Relaxed structures: SnO2

In SnO2, one O atom in 16 was replaced by N or P. All runs used one cell of 24 atoms, in which the atoms and the lattice relaxed.

N substituting for O in SnO2 (P42/mnm), 1 in 16, spin-polarized, relaxed in PBEsol (VASP):
{"group": "Imm2", "cell": {"a": 6.769, "b": 12.895, "c": 6.782}, "sites": [["N", "2a", 0, 0, 0.6963], ["O", "2a", 0, 0, 0.3049], ["O", "2b", 0, 0.5, 0.3054], ["O", "2b", 0, 0.5, 0.6928], ["O", "4d", 0, 0.2504, 0.3055], ["O", "4d", 0, 0.2513, 0.6935], ["O", "8e", 0.1931, 0.3753, 0.9997], ["O", "8e", 0.1944, 0.1259, 0.0015], ["Sn", "2a", 0, 0, 0.0056], ["Sn", "2b", 0, 0.5, 0.9983], ["Sn", "4d", 0, 0.1266, 0.4984], ["Sn", "4d", 0, 0.25, 0.9988], ["Sn", "4d", 0, 0.3752, 0.4999]]}

P substituting for O in SnO2 (P42/mnm), 1 in 16, spin-polarized, relaxed in PBEsol (VASP):
{"group": "Imm2", "cell": {"a": 6.784, "b": 13.078, "c": 7.011}, "sites": [["O", "2a", 0, 0, 0.3198], ["O", "2b", 0, 0.5, 0.3033], ["O", "2b", 0, 0.5, 0.6897], ["O", "4d", 0, 0.2543, 0.689], ["O", "4d", 0, 0.2578, 0.2998], ["O", "8e", 0.1905, 0.3741, 0.9875], ["O", "8e", 0.1941, 0.1284, 0.0157], ["P", "2a", 0, 0, 0.7092], ["Sn", "2a", 0, 0, 0.044], ["Sn", "2b", 0, 0.5, 0.9939], ["Sn", "4d", 0, 0.1383, 0.4837], ["Sn", "4d", 0, 0.2504, 0.9901], ["Sn", "4d", 0, 0.3774, 0.501]]}
